Relaxed structures: Au7In3Sn2Bi3

Biaxial strain was applied to Au7In3Sn2Bi3 in the (0001) plane. Positive strain is tensile. Indices refer to the conventional cell of the ordered crystal (P3m1). The atoms and the rest of the lattice relaxed, so that the only stress is the imposed one.

Au7In3Sn2Bi3 (P3m1), -0.5% biaxial strain in the (0001) plane, relaxed in PBE (VASP):
{"group": "P3m1", "cell": {"a": 4.598, "c": 20.677}, "sites": [["Au", "1a", 0, 0, 0.3452], ["Au", "1a", 0, 0, 0.9829], ["Au", "1b", "1/3", "2/3", 0.3981], ["Au", "1b", "1/3", "2/3", 0.7356], ["Au", "1c", "2/3", "1/3", 0.2938], ["Au", "1c", "2/3", "1/3", 0.601], ["Au", "1c", "2/3", "1/3", 0.9235], ["Bi", "1b", "1/3", "2/3", 0.2321], ["Bi", "1b", "1/3", "2/3", 0.5443], ["Bi", "1c", "2/3", "1/3", 0.1334], ["In", "1b", "1/3", "2/3", 0.8795], ["In", "1c", "2/3", "1/3", 0.4393], ["In", "1c", "2/3", "1/3", 0.7824], ["Sn", "1a", 0, 0, 0.6679], ["Sn", "1b", "1/3", "2/3", 0.0412]]}

Au7In3Sn2Bi3 (P3m1), -1% biaxial strain in the (0001) plane, relaxed in PBE (VASP):
{"group": "P3m1", "cell": {"a": 4.575, "c": 20.896}, "sites": [["Au", "1a", 0, 0, 0.3449], ["Au", "1a", 0, 0, 0.9831], ["Au", "1b", "1/3", "2/3", 0.3977], ["Au", "1b", "1/3", "2/3", 0.7357], ["Au", "1c", "2/3", "1/3", 0.2939], ["Au", "1c", "2/3", "1/3", 0.6014], ["Au", "1c", "2/3", "1/3", 0.9239], ["Bi", "1b", "1/3", "2/3", 0.231], ["Bi", "1b", "1/3", "2/3", 0.5433], ["Bi", "1c", "2/3", "1/3", 0.1334], ["In", "1b", "1/3", "2/3", 0.8794], ["In", "1c", "2/3", "1/3", 0.4393], ["In", "1c", "2/3", "1/3", 0.7835], ["Sn", "1a", 0, 0, 0.6681], ["Sn", "1b", "1/3", "2/3", 0.0411]]}

Au7In3Sn2Bi3 (P3m1), -1.5% biaxial strain in the (0001) plane, relaxed in PBE (VASP) (doubtful):
{"group": "P3m1", "cell": {"a": 4.551, "c": 21.123}, "sites": [["Au", "1a", 0, 0, 0.3445], ["Au", "1a", 0, 0, 0.9835], ["Au", "1b", "1/3", "2/3", 0.3972], ["Au", "1b", "1/3", "2/3", 0.7361], ["Au", "1c", "2/3", "1/3", 0.2937], ["Au", "1c", "2/3", "1/3", 0.6019], ["Au", "1c", "2/3", "1/3", 0.9244], ["Bi", "1b", "1/3", "2/3", 0.2298], ["Bi", "1b", "1/3", "2/3", 0.5425], ["Bi", "1c", "2/3", "1/3", 0.1332], ["In", "1b", "1/3", "2/3", 0.8796], ["In", "1c", "2/3", "1/3", 0.4394], ["In", "1c", "2/3", "1/3", 0.7848], ["Sn", "1a", 0, 0, 0.6685], ["Sn", "1b", "1/3", "2/3", 0.0409]]}

Au7In3Sn2Bi3 (P3m1), -1.5% biaxial strain in the (0001) plane, other dimensions held, relaxed in PBE (VASP):
{"group": "P3m1", "cell": {"a": 4.551, "c": 20.497}, "sites": [["Au", "1a", 0, 0, 0.3449], ["Au", "1a", 0, 0, 0.9832], ["Au", "1b", "1/3", "2/3", 0.3974], ["Au", "1b", "1/3", "2/3", 0.7352], ["Au", "1c", "2/3", "1/3", 0.2937], ["Au", "1c", "2/3", "1/3", 0.6024], ["Au", "1c", "2/3", "1/3", 0.9242], ["Bi", "1b", "1/3", "2/3", 0.2309], ["Bi", "1b", "1/3", "2/3", 0.5436], ["Bi", "1c", "2/3", "1/3", 0.1323], ["In", "1b", "1/3", "2/3", 0.8787], ["In", "1c", "2/3", "1/3", 0.441], ["In", "1c", "2/3", "1/3", 0.7831], ["Sn", "1a", 0, 0, 0.6684], ["Sn", "1b", "1/3", "2/3", 0.0409]]}
